Relaxed structures: Ta2AuAl

Films of Ta2AuAl with (110) faces were cut to different thicknesses. Each has the bulk's composition, and bare surfaces. The in-plane lattice was held at the bulk's, and all atoms relaxed.

Ta2AuAl (P4mm), relaxed in PBEsol:
{"group": "P4mm", "cell": {"a": 2.844, "c": 8.292}, "sites": [["Al", "1b", 0.5, 0.5, 0.757], ["Au", "1a", 0, 0, 0.5282], ["Ta", "1a", 0, 0, 0.0006], ["Ta", "1b", 0.5, 0.5, 0.2734]]}

The (110) surface of Ta2AuAl (P4mm), 4.0 Å film, relaxed in r2SCAN:
8
Lattice="8.3413 0 0 0 4.0403 0 0 0 15.0107" pbc="T T F"
Al 2.172 0 6.402
Au 3.806 2.02 6.384
Ta 6.054 0 6.638
Ta 8.327 2.02 6.642
Ta 8.327 0 8.368
Ta 6.054 2.02 8.372
Au 3.806 0 8.627
Al 2.172 2.02 8.609

The (110) surface of Ta2AuAl (P4mm), 4.0 Å film, relaxed in PBEsol:
8
Lattice="8.2919 0 0 0 4.0216 0 0 0 15.0107" pbc="T T F"
Al 2.15 0 6.385
Au 3.801 2.011 6.411
Ta 6.022 0 6.639
Ta 8.267 2.011 6.646
Ta 8.267 0 8.365
Ta 6.022 2.011 8.371
Au 3.801 0 8.6
Al 2.15 2.011 8.626

The (110) surface of Ta2AuAl (P4mm), 6.0 Å film, relaxed in r2SCAN:
12
Lattice="8.3413 0 0 0 4.0403 0 0 0 17.0215" pbc="T T F"
Al 2.106 0 6.345
Au 3.873 2.02 6.43
Ta 6.215 0 6.659
Ta 8.217 2.02 6.66
Ta 0.098 0 8.511
Au 3.781 0 8.511
Al 2.078 2.02 8.511
Ta 5.957 2.02 8.511
Ta 6.215 0 10.362
Ta 8.217 2.02 10.361
Au 3.873 2.02 10.592
Al 2.106 0 10.677

The (110) surface of Ta2AuAl (P4mm), 6.0 Å film, relaxed in PBEsol:
12
Lattice="8.2919 0 0 0 4.0216 0 0 0 17.0215" pbc="T T F"
Al 2.09 0 6.34
Au 3.875 2.011 6.444
Ta 6.167 0 6.664
Ta 8.157 2.011 6.674
Ta 0.091 0 8.511
Au 3.771 0 8.511
Al 2.069 2.011 8.511
Ta 5.915 2.011 8.511
Ta 8.157 2.011 10.347
Ta 6.167 0 10.358
Au 3.875 2.011 10.578
Al 2.09 0 10.681

The (110) surface of Ta2AuAl (P4mm), 8.0 Å film, relaxed in r2SCAN:
16
Lattice="8.3413 0 0 0 4.0403 0 0 0 19.0322" pbc="T T F"
Al 2.105 0 6.376
Au 3.912 2.02 6.443
Ta 6.183 0 6.619
Ta 8.2 2.02 6.662
Al 2.082 2.02 8.423
Ta 0.064 0 8.538
Au 3.834 0 8.527
Ta 5.998 2.02 8.518
Ta 5.998 0 10.514
Ta 0.064 2.02 10.494
Au 3.834 2.02 10.505
Al 2.082 0 10.609
Ta 8.2 0 12.37
Ta 6.183 2.02 12.413
Au 3.912 0 12.589
Al 2.105 2.02 12.657

The (110) surface of Ta2AuAl (P4mm), 8.0 Å film, relaxed in PBEsol:
16
Lattice="8.2919 0 0 0 4.0216 0 0 0 19.0322" pbc="T T F"
Al 2.089 0 6.361
Au 3.911 2.011 6.462
Ta 6.14 0 6.632
Ta 8.143 2.011 6.677
Al 2.069 2.011 8.425
Ta 0.047 0 8.54
Au 3.826 0 8.528
Ta 5.961 2.011 8.524
Ta 5.961 0 10.508
Ta 0.047 2.011 10.492
Au 3.826 2.011 10.504
Al 2.069 0 10.607
Ta 8.143 0 12.355
Ta 6.14 2.011 12.4
Au 3.911 0 12.571
Al 2.089 2.011 12.671

The (110) surface of Ta2AuAl (P4mm), 10.1 Å film, relaxed in r2SCAN:
20
Lattice="8.3413 0 0 0 4.0403 0 0 0 21.043" pbc="T T F"
Al 2.12 0 6.392
Au 3.874 2.02 6.429
Ta 6.175 0 6.602
Ta 8.21 2.02 6.644
Ta 0.051 0 8.511
Au 3.847 0 8.54
Al 2.063 2.02 8.451
Ta 5.993 2.02 8.477
Al 2.051 0 10.521
Ta 6.107 0 10.521
Ta 0.003 2.02 10.521
Au 3.943 2.02 10.521
Ta 0.051 0 12.532
Au 3.847 0 12.503
Al 2.063 2.02 12.592
Ta 5.993 2.02 12.566
Ta 6.175 0 14.441
Ta 8.21 2.02 14.399
Au 3.874 2.02 14.614
Al 2.12 0 14.651

The (110) surface of Ta2AuAl (P4mm), 10.1 Å film, relaxed in PBEsol:
20
Lattice="8.2919 0 0 0 4.0216 0 0 0 21.043" pbc="T T F"
Al 2.105 0 6.388
Au 3.873 2.011 6.456
Ta 6.126 0 6.619
Ta 8.15 2.011 6.664
Ta 0.043 0 8.514
Au 3.841 0 8.549
Al 2.052 2.011 8.454
Ta 5.958 2.011 8.488
Al 2.035 0 10.521
Ta 6.068 0 10.521
Au 3.928 2.011 10.521
Ta 8.285 2.011 10.521
Ta 0.043 0 12.529
Au 3.841 0 12.494
Al 2.052 2.011 12.589
Ta 5.958 2.011 12.555
Ta 6.126 0 14.424
Ta 8.15 2.011 14.379
Au 3.873 2.011 14.587
Al 2.105 0 14.655
